Relaxed structures: Al2AsSb

Hydrostatic pressure was applied to Al2AsSb. The atoms and the lattice relaxed at each pressure.

Al2AsSb (P4/mmm), unstable to distortion according to a learned potential, relaxed in TPSS (VASP):
{"group": "P4/mmm", "cell": {"a": 3.916, "c": 5.51}, "sites": [["Al", "1a", 0, 0, 0], ["Al", "1d", 0.5, 0.5, 0.5], ["As", "1c", 0.5, 0.5, 0], ["Sb", "1b", 0, 0, 0.5]]}

Al2AsSb (P4/mmm), unstable to distortion according to a learned potential, relaxed in LDA (CP2K):
{"group": "P4/mmm", "cell": {"a": 3.865, "c": 5.445}, "sites": [["Al", "1a", 0, 0, 0], ["Al", "1d", 0.5, 0.5, 0.5], ["As", "1c", 0.5, 0.5, 0], ["Sb", "1b", 0, 0, 0.5]]}

Al2AsSb (P4/mmm), at 1 GPa, relaxed in r2SCAN (VASP):
{"group": "P4/mmm", "cell": {"a": 3.899, "c": 5.467}, "sites": [["Al", "1a", 0, 0, 0], ["Al", "1d", 0.5, 0.5, 0.5], ["As", "1c", 0.5, 0.5, 0], ["Sb", "1b", 0, 0, 0.5]]}

Al2AsSb (P4/mmm), at 1 GPa, relaxed in PBEsol (VASP):
{"group": "P4/mmm", "cell": {"a": 3.878, "c": 5.466}, "sites": [["Al", "1a", 0, 0, 0], ["Al", "1d", 0.5, 0.5, 0.5], ["As", "1c", 0.5, 0.5, 0], ["Sb", "1b", 0, 0, 0.5]]}

Al2AsSb (P4/mmm), at 1 GPa, relaxed in TPSS (VASP):
{"group": "P4/mmm", "cell": {"a": 3.9, "c": 5.485}, "sites": [["Al", "1a", 0, 0, 0], ["Al", "1d", 0.5, 0.5, 0.5], ["As", "1c", 0.5, 0.5, 0], ["Sb", "1b", 0, 0, 0.5]]}

Al2AsSb (P4/mmm), at 1 GPa, relaxed in LDA (CP2K):
{"group": "P4/mmm", "cell": {"a": 3.849, "c": 5.422}, "sites": [["Al", "1a", 0, 0, 0], ["Al", "1d", 0.5, 0.5, 0.5], ["As", "1c", 0.5, 0.5, 0], ["Sb", "1b", 0, 0, 0.5]]}

Al2AsSb (P4/mmm), at 2 GPa, relaxed in r2SCAN (VASP):
{"group": "P4/mmm", "cell": {"a": 3.883, "c": 5.443}, "sites": [["Al", "1a", 0, 0, 0], ["Al", "1d", 0.5, 0.5, 0.5], ["As", "1c", 0.5, 0.5, 0], ["Sb", "1b", 0, 0, 0.5]]}

Al2AsSb (P4/mmm), at 2 GPa, relaxed in PBEsol (VASP):
{"group": "P4/mmm", "cell": {"a": 3.863, "c": 5.443}, "sites": [["Al", "1a", 0, 0, 0], ["Al", "1d", 0.5, 0.5, 0.5], ["As", "1c", 0.5, 0.5, 0], ["Sb", "1b", 0, 0, 0.5]]}

Al2AsSb (P4/mmm), at 2 GPa, relaxed in TPSS (VASP):
{"group": "P4/mmm", "cell": {"a": 3.884, "c": 5.461}, "sites": [["Al", "1a", 0, 0, 0], ["Al", "1d", 0.5, 0.5, 0.5], ["As", "1c", 0.5, 0.5, 0], ["Sb", "1b", 0, 0, 0.5]]}

Al2AsSb (P4/mmm), at 2 GPa, relaxed in LDA (CP2K):
{"group": "P4/mmm", "cell": {"a": 3.834, "c": 5.4}, "sites": [["Al", "1a", 0, 0, 0], ["Al", "1d", 0.5, 0.5, 0.5], ["As", "1c", 0.5, 0.5, 0], ["Sb", "1b", 0, 0, 0.5]]}

Al2AsSb (P4/mmm), at 4 GPa, relaxed in r2SCAN (VASP):
{"group": "P4/mmm", "cell": {"a": 3.854, "c": 5.401}, "sites": [["Al", "1a", 0, 0, 0], ["Al", "1d", 0.5, 0.5, 0.5], ["As", "1c", 0.5, 0.5, 0], ["Sb", "1b", 0, 0, 0.5]]}

Al2AsSb (P4/mmm), at 4 GPa, relaxed in PBEsol (VASP):
{"group": "P4/mmm", "cell": {"a": 3.835, "c": 5.4}, "sites": [["Al", "1a", 0, 0, 0], ["Al", "1d", 0.5, 0.5, 0.5], ["As", "1c", 0.5, 0.5, 0], ["Sb", "1b", 0, 0, 0.5]]}

Al2AsSb (P4/mmm), at 4 GPa, relaxed in TPSS (VASP):
{"group": "P4/mmm", "cell": {"a": 3.855, "c": 5.416}, "sites": [["Al", "1a", 0, 0, 0], ["Al", "1d", 0.5, 0.5, 0.5], ["As", "1c", 0.5, 0.5, 0], ["Sb", "1b", 0, 0, 0.5]]}

Al2AsSb (P4/mmm), at 4 GPa, relaxed in LDA (CP2K):
{"group": "P4/mmm", "cell": {"a": 3.806, "c": 5.359}, "sites": [["Al", "1a", 0, 0, 0], ["Al", "1d", 0.5, 0.5, 0.5], ["As", "1c", 0.5, 0.5, 0], ["Sb", "1b", 0, 0, 0.5]]}
